Relaxed structures: ZnCuMo2O8

Hydrostatic pressure was applied to ZnCuMo2O8. The atoms and the lattice relaxed at each pressure.

ZnCuMo2O8 (P-1), spin-polarized, relaxed in r2SCAN (VASP):
{"group": "P-1", "cell": {"a": 4.741, "b": 5.994, "c": 6.117, "alpha": 119.18, "beta": 110.79, "gamma": 90.81}, "sites": [["Cu", "1g", 0, 0.5, 0.5], ["Mo", "2i", 0.2531, 0.1939, 0.0058], ["O", "2i", 0.1601, 0.0032, 0.2107], ["O", "2i", 0.1957, 0.4839, 0.2553], ["O", "2i", 0.3108, 0.2485, 0.7671], ["O", "2i", 0.3351, 0.7982, 0.7848], ["Zn", "1f", 0.5, 0, 0.5]]}

ZnCuMo2O8 (P-1), at 4 GPa, spin-polarized, relaxed in r2SCAN (VASP):
{"group": "P-1", "cell": {"a": 4.726, "b": 5.702, "c": 5.896, "alpha": 64.38, "beta": 68.17, "gamma": 89.59}, "sites": [["Cu", "1b", 0, 0, 0.5], ["Mo", "2i", 0.2495, 0.8022, 0.996], ["O", "2i", 0.1601, 0.2005, 0.7878], ["O", "2i", 0.2037, 0.7486, 0.7341], ["O", "2i", 0.3025, 0.513, 0.24], ["O", "2i", 0.3378, 0.0061, 0.2045], ["Zn", "1h", 0.5, 0.5, 0.5]]}

ZnCuMo2O8 (P-1), at 4 GPa, spin-polarized, relaxed in PBEsol (VASP):
{"group": "P-1", "cell": {"a": 4.711, "b": 5.665, "c": 5.854, "alpha": 64.61, "beta": 68.29, "gamma": 89.33}, "sites": [["Cu", "1b", 0, 0, 0.5], ["Mo", "2i", 0.2501, 0.8037, 0.994], ["O", "2i", 0.1604, 0.1991, 0.7893], ["O", "2i", 0.2044, 0.7486, 0.7294], ["O", "2i", 0.3031, 0.513, 0.2407], ["O", "2i", 0.3373, 0.0074, 0.2032], ["Zn", "1h", 0.5, 0.5, 0.5]]}

ZnCuMo2O8 (P-1), at 8 GPa, spin-polarized, relaxed in r2SCAN (VASP):
{"group": "P-1", "cell": {"a": 4.706, "b": 5.553, "c": 5.817, "alpha": 65.48, "beta": 68.06, "gamma": 89.57}, "sites": [["Cu", "1b", 0, 0, 0.5], ["Mo", "2i", 0.249, 0.7973, 0.9958], ["O", "2i", 0.1598, 0.1984, 0.788], ["O", "2i", 0.2071, 0.7406, 0.7286], ["O", "2i", 0.2993, 0.5063, 0.2434], ["O", "2i", 0.3385, 0.0107, 0.2019], ["Zn", "1h", 0.5, 0.5, 0.5]]}

ZnCuMo2O8 (P-1), at 8 GPa, spin-polarized, relaxed in PBEsol (VASP):
{"group": "P-1", "cell": {"a": 4.697, "b": 5.499, "c": 5.781, "alpha": 65.64, "beta": 68.09, "gamma": 89.29}, "sites": [["Cu", "1b", 0, 0, 0.5], ["Mo", "2i", 0.2493, 0.7979, 0.9952], ["O", "2i", 0.1609, 0.1991, 0.7902], ["O", "2i", 0.2114, 0.7455, 0.7205], ["O", "2i", 0.2983, 0.5027, 0.2444], ["O", "2i", 0.3364, 0.0116, 0.1991], ["Zn", "1h", 0.5, 0.5, 0.5]]}

ZnCuMo2O8 (P-1), at 16 GPa, spin-polarized, relaxed in r2SCAN (VASP):
{"group": "P-1", "cell": {"a": 4.659, "b": 5.36, "c": 5.798, "alpha": 65.17, "beta": 67.78, "gamma": 89.03}, "sites": [["Cu", "1b", 0, 0, 0.5], ["Mo", "2i", 0.2519, 0.7902, 0.9944], ["O", "2i", 0.1589, 0.2002, 0.7911], ["O", "2i", 0.2087, 0.7379, 0.724], ["O", "2i", 0.2982, 0.4885, 0.2489], ["O", "2i", 0.3376, 0.0051, 0.2031], ["Zn", "1h", 0.5, 0.5, 0.5]]}

ZnCuMo2O8 (P-1), at 16 GPa, spin-polarized, relaxed in PBEsol (VASP):
{"group": "P-1", "cell": {"a": 4.648, "b": 5.295, "c": 5.784, "alpha": 65.11, "beta": 67.61, "gamma": 88.46}, "sites": [["Cu", "1b", 0, 0, 0.5], ["Mo", "2i", 0.2539, 0.7897, 0.9932], ["O", "2i", 0.1596, 0.2023, 0.7946], ["O", "2i", 0.2143, 0.7446, 0.7154], ["O", "2i", 0.2974, 0.4814, 0.2504], ["O", "2i", 0.3345, 0.0037, 0.2005], ["Zn", "1h", 0.5, 0.5, 0.5]]}
